ZrSn2PtSe8 (C2/m)

ZrSn2PtSe8 was derived from ZrSn2PtS8 (C2/m; itself made from SnS2 by substitution) by replacing S by Se.

Method
The geometry is from r2SCAN (VASP, 450 eV cutoff) under symmetry constraints. Single-point runs followed with the hybrid HSEsol (VASP). Values from PBEsol (VASP) follow a separate relaxation.

Computing times, on virtual CPUs of a shared Intel Xeon server
Method | k-points | One run
r2SCAN (VASP) | 5×5×6 | 3.9 min on 8 CPUs
PBEsol (VASP) | 5×5×6 | 4.7 min on 4 CPUs
rSCAN (VASP) | 5×5×6 | 9.1 min on 2 CPUs
HSEsol (VASP) | 3×3×3 | 7.1 min on 16 CPUs
One run is the wall time to compute the 12-atom cell from scratch, at fixed geometry with those k-points, plus any analysis of its bands, orbitals and charges, which differs between methods.

A machine-learned potential finds that this structure, once disturbed, distorts and gains at least 5 meV per atom. Spin-orbit coupling is left out of the properties listed below, though the crystal holds Pt.

Structure
{"space_group": "C2/m (No. 12)", "abc_angstrom": [13.132, 7.734, 7.47], "angles": [90, 123.97, 90], "sites": [["Se", "4i", 0.2462, 0, 0.7346], ["Se", "8j", 0.4985, 0.2584, 0.232], ["Se", "4i", 0.2313, 0, 0.2325], ["Zr", "2c", 0, 0, 0.5], ["Sn", "4e", 0.25, 0.25, 0], ["Pt", "2a", 0, 0, 0]]}

Zr has 6 Se at 2.68 to 2.73 Å; Sn has 6 Se at 2.70 to 2.75 Å; Pt has 6 Se at 2.52 to 2.56 Å.

Properties
Band gap (eV): r2SCAN gives 0.42, HSEsol gives 0.67, PBEsol gives 0.02
Formation energy (eV/atom): r2SCAN gives −0.665, PBEsol gives −0.550
Volume per atom (Å³): r2SCAN gives 26.21, PBEsol gives 25.19

In r2SCAN the gap is nearly direct; the valence edge is mainly Se p; the conduction edge is mainly Pt d and Se p.

Stability
At 0 K, the machine-learned potential PET-OMAD-S finds it unstable, with imaginary vibration at the zone centre (down to 77i cm⁻¹).